Relaxed structures: Hf2ZrCr2N5

Biaxial strain was applied to Hf2ZrCr2N5 in the (0001) plane. Positive strain is tensile. The atoms and the rest of the lattice relaxed, so that the only stress is the imposed one.

Hf2ZrCr2N5 (R3m), +0.5% biaxial strain in the (0001) plane, spin-polarized, relaxed in PBEsol (VASP):
{"group": "R3m", "cell": {"a": 3.132, "c": 36.612}, "sites": [["Cr", "3a", 0, 0, 0.2017], ["Cr", "3a", 0, 0, 0.5973], ["Hf", "3a", 0, 0, 0.3997], ["Hf", "3a", 0, 0, 0.994], ["N", "3a", 0, 0, 0.1016], ["N", "3a", 0, 0, 0.2936], ["N", "3a", 0, 0, 0.5086], ["N", "3a", 0, 0, 0.6968], ["N", "3a", 0, 0, 0.9008], ["Zr", "3a", 0, 0, 0.8059]]}

Hf2ZrCr2N5 (R3m), +1% biaxial strain in the (0001) plane, spin-polarized, relaxed in PBEsol (VASP):
{"group": "R3m", "cell": {"a": 3.147, "c": 36.459}, "sites": [["Cr", "3a", 0, 0, 0.4028], ["Cr", "3a", 0, 0, 0.7982], ["Hf", "3a", 0, 0, 0.0061], ["Hf", "3a", 0, 0, 0.6003], ["N", "3a", 0, 0, 0.0992], ["N", "3a", 0, 0, 0.3032], ["N", "3a", 0, 0, 0.4915], ["N", "3a", 0, 0, 0.7064], ["N", "3a", 0, 0, 0.8984], ["Zr", "3a", 0, 0, 0.194]]}

Hf2ZrCr2N5 (R3m), +1.5% biaxial strain in the (0001) plane, spin-polarized, relaxed in PBEsol (VASP):
{"group": "R3m", "cell": {"a": 3.163, "c": 36.312}, "sites": [["Cr", "3a", 0, 0, 0.2019], ["Cr", "3a", 0, 0, 0.5972], ["Hf", "3a", 0, 0, 0.3997], ["Hf", "3a", 0, 0, 0.9939], ["N", "3a", 0, 0, 0.1016], ["N", "3a", 0, 0, 0.2937], ["N", "3a", 0, 0, 0.5084], ["N", "3a", 0, 0, 0.6968], ["N", "3a", 0, 0, 0.9008], ["Zr", "3a", 0, 0, 0.806]]}

Hf2ZrCr2N5 (R3m), +1.5% biaxial strain in the (0001) plane, other dimensions held, spin-polarized, relaxed in PBEsol (VASP):
{"group": "R3m", "cell": {"a": 3.163, "c": 36.765}, "sites": [["Cr", "3a", 0, 0, 0.2015], ["Cr", "3a", 0, 0, 0.5971], ["Hf", "3a", 0, 0, 0.3997], ["Hf", "3a", 0, 0, 0.9942], ["N", "3a", 0, 0, 0.1015], ["N", "3a", 0, 0, 0.2941], ["N", "3a", 0, 0, 0.5083], ["N", "3a", 0, 0, 0.6969], ["N", "3a", 0, 0, 0.9009], ["Zr", "3a", 0, 0, 0.8058]]}
